Crystal record: FeNiGe2 (Pmn21)

The starting structure is that of NiGe (Pnma), with half of the Ni replaced by Fe in one ordered arrangement.

Method
PBEsol: plane-wave DFT (Quantum ESPRESSO), gave the structure
PET-OMat-S: machine-learned potential, relaxed for itself

Computing times, on virtual CPUs of a shared server
Method | k-points | One run
PBEsol (Quantum ESPRESSO) | 8×5×4 | 1.7 min on 6 CPUs
PET-OMat-S | n/a | under 1 s on 1 CPU
One run is the wall time to compute the 8-atom cell from scratch, at fixed geometry with those k-points, plus any analysis of its bands, orbitals and charges, which differs between methods.

The properties listed below are for a state with no moment on Fe or Ni.

Properties
Formation energy (eV/atom): PBEsol gives −0.253, PET-OMat-S gives −0.173
Volume per atom (Å³): PBEsol gives 12.79, PET-OMat-S gives 13.42
Bulk modulus (GPa): PET-OMat-S gives 138
Highest TO phonon at Γ (cm⁻¹): PET-OMat-S gives 288

It has no band gap in PBEsol.

Stability
At 0 K, PBEsol in the program VASP finds no imaginary vibration at the zone centre.

Structure
data_FeNiGe2
_symmetry_space_group_name_H-M 'Pmn21'
_symmetry_Int_Tables_number 31
_cell_length_a 3.081
_cell_length_b 5.446
_cell_length_c 6.099
_cell_angle_alpha 90
_cell_angle_beta 90
_cell_angle_gamma 90
loop_
_atom_site_label
_atom_site_fract_x
_atom_site_fract_y
_atom_site_fract_z
Fe1 0 0.7539 0.8017
Ni1 0 0.2532 0.6963
Ge1 0 0.9451 0.4367
Ge2 0 0.4449 0.0653